Relaxed structures: Sr2SiF8

In Sr2SiF8, every Sr atom was replaced by Ca or Ba. Each began in the structure of Sr2SiF8, and the atoms and the lattice relaxed within its symmetry.

Sr2SiF8 (C2/m), relaxed in r2SCAN (our DFT code):
{"group": "C2/m", "cell": {"a": 9.675, "b": 7.338, "c": 4.643, "beta": 109.6}, "sites": [["F", "4i", 0.0944, 0.5, 0.8045], ["F", "4i", 0.1063, 0, 0.7849], ["F", "8j", 0.1106, 0.1637, 0.2301], ["Si", "2a", 0, 0, 0], ["Sr", "4i", 0.1669, 0.5, 0.3533]]}

Sr2SiF8 (C2/m), relaxed in r2SCAN+D3(BJ) (our DFT code):
{"group": "C2/m", "cell": {"a": 9.647, "b": 7.303, "c": 4.63, "beta": 109.56}, "sites": [["F", "4i", 0.0948, 0.5, 0.8049], ["F", "4i", 0.1062, 0, 0.7836], ["F", "8j", 0.1109, 0.1643, 0.2302], ["Si", "2a", 0, 0, 0], ["Sr", "4i", 0.167, 0.5, 0.3538]]}

Sr2SiF8 (C2/m), relaxed in SCAN+rVV10 (VASP):
{"group": "C2/m", "cell": {"a": 9.631, "b": 7.269, "c": 4.623, "beta": 109.53}, "sites": [["F", "4i", 0.0953, 0.5, 0.8051], ["F", "4i", 0.1062, 0, 0.7822], ["F", "8j", 0.1113, 0.1651, 0.2304], ["Si", "2a", 0, 0, 0], ["Sr", "4i", 0.1674, 0.5, 0.3542]]}

Sr2SiF8 (C2/m), relaxed in PBEsol+D3 (SIESTA):
{"group": "C2/m", "cell": {"a": 9.622, "b": 7.308, "c": 4.607, "beta": 109.6}, "sites": [["F", "4i", 0.0949, 0.5, 0.8052], ["F", "4i", 0.1048, 0, 0.7748], ["F", "8j", 0.1143, 0.1666, 0.2324], ["Si", "2a", 0, 0, 0], ["Sr", "4i", 0.1662, 0.5, 0.3534]]}

Ca2SiF8 (C2/m), relaxed in PBEsol (our DFT code):
{"group": "C2/m", "cell": {"a": 9.18, "b": 7.042, "c": 4.429, "beta": 109.5}, "sites": [["Ca", "4i", 0.1617, 0.5, 0.3518], ["F", "4i", 0.0932, 0.5, 0.8049], ["F", "4i", 0.1137, 0, 0.7778], ["F", "8j", 0.1173, 0.1708, 0.2428], ["Si", "2a", 0, 0, 0]]}

Ca2SiF8 (C2/m), relaxed in SCAN+rVV10 (VASP):
{"group": "C2/m", "cell": {"a": 9.155, "b": 6.969, "c": 4.419, "beta": 109.5}, "sites": [["Ca", "4i", 0.1633, 0.5, 0.3548], ["F", "4i", 0.0949, 0.5, 0.8065], ["F", "4i", 0.1126, 0, 0.7757], ["F", "8j", 0.1175, 0.1715, 0.2417], ["Si", "2a", 0, 0, 0]]}

Ca2SiF8 (C2/m), relaxed in PBEsol+D3 (SIESTA):
{"group": "C2/m", "cell": {"a": 9.149, "b": 7.009, "c": 4.406, "beta": 109.46}, "sites": [["Ca", "4i", 0.1615, 0.5, 0.3526], ["F", "4i", 0.0943, 0.5, 0.8063], ["F", "4i", 0.1122, 0, 0.7702], ["F", "8j", 0.1199, 0.1728, 0.2436], ["Si", "2a", 0, 0, 0]]}

Ba2SiF8 (C2/m), unstable to distortion according to a learned potential, relaxed in PBEsol (our DFT code):
{"group": "C2/m", "cell": {"a": 10.185, "b": 7.689, "c": 4.868, "beta": 109.47}, "sites": [["Ba", "4i", 0.1695, 0.5, 0.3519], ["F", "4i", 0.0921, 0.5, 0.8012], ["F", "4i", 0.1016, 0, 0.7926], ["F", "8j", 0.1049, 0.1576, 0.2194], ["Si", "2a", 0, 0, 0]]}

Ba2SiF8 (C2/m), unstable to distortion according to a learned potential, relaxed in r2SCAN+D3(BJ) (our DFT code):
{"group": "C2/m", "cell": {"a": 10.205, "b": 7.65, "c": 4.886, "beta": 109.2}, "sites": [["Ba", "4i", 0.1706, 0.5, 0.3518], ["F", "4i", 0.0932, 0.5, 0.8011], ["F", "4i", 0.0995, 0, 0.7902], ["F", "8j", 0.1043, 0.1574, 0.2149], ["Si", "2a", 0, 0, 0]]}

Ba2SiF8 (C2/m), unstable to distortion according to a learned potential, relaxed in SCAN+rVV10 (VASP):
{"group": "C2/m", "cell": {"a": 10.168, "b": 7.596, "c": 4.866, "beta": 109.09}, "sites": [["Ba", "4i", 0.1708, 0.5, 0.3526], ["F", "4i", 0.0936, 0.5, 0.8017], ["F", "4i", 0.0993, 0, 0.7873], ["F", "8j", 0.105, 0.1584, 0.2149], ["Si", "2a", 0, 0, 0]]}

Ba2SiF8 (C2/m), unstable to distortion according to a learned potential, relaxed in PBEsol+D3 (SIESTA):
{"group": "C2/m", "cell": {"a": 10.139, "b": 7.627, "c": 4.838, "beta": 109.32}, "sites": [["Ba", "4i", 0.17, 0.5, 0.3535], ["F", "4i", 0.093, 0.5, 0.8023], ["F", "4i", 0.0979, 0, 0.7793], ["F", "8j", 0.1083, 0.1604, 0.2176], ["Si", "2a", 0, 0, 0]]}

Ca2SiF8 (C2/m), held on the lattice of Sr2SiF8, relaxed in r2SCAN (our DFT code):
{"group": "C2/m", "cell": {"a": 9.675, "b": 7.338, "c": 4.643, "beta": 109.6}, "sites": [["Ca", "4i", 0.1586, 0.5, 0.3379], ["F", "4i", 0.0873, 0.5, 0.803], ["F", "4i", 0.1123, 0, 0.7941], ["F", "8j", 0.1103, 0.1647, 0.2366], ["Si", "2a", 0, 0, 0]]}

Ca2SiF8 (C2/m), held on the lattice of Sr2SiF8, relaxed in PBEsol (our DFT code):
{"group": "C2/m", "cell": {"a": 9.658, "b": 7.353, "c": 4.627, "beta": 109.7}, "sites": [["Ca", "4i", 0.1576, 0.5, 0.336], ["F", "4i", 0.086, 0.5, 0.8037], ["F", "4i", 0.1134, 0, 0.7941], ["F", "8j", 0.111, 0.1651, 0.239], ["Si", "2a", 0, 0, 0]]}

Ca2SiF8 (C2/m), held on the lattice of Sr2SiF8, relaxed in SCAN+rVV10 (VASP):
{"group": "C2/m", "cell": {"a": 9.63, "b": 7.268, "c": 4.623, "beta": 109.53}, "sites": [["Ca", "4i", 0.1597, 0.5, 0.3408], ["F", "4i", 0.0894, 0.5, 0.8016], ["F", "4i", 0.1125, 0, 0.7915], ["F", "8j", 0.1112, 0.1661, 0.2374], ["Si", "2a", 0, 0, 0]]}

Ca2SiF8 (C2/m), held on the lattice of Sr2SiF8, relaxed in PBEsol+D3 (SIESTA):
{"group": "C2/m", "cell": {"a": 9.621, "b": 7.308, "c": 4.607, "beta": 109.6}, "sites": [["Ca", "4i", 0.1579, 0.5, 0.3398], ["F", "4i", 0.0878, 0.5, 0.8037], ["F", "4i", 0.1114, 0, 0.7844], ["F", "8j", 0.1142, 0.1674, 0.2405], ["Si", "2a", 0, 0, 0]]}
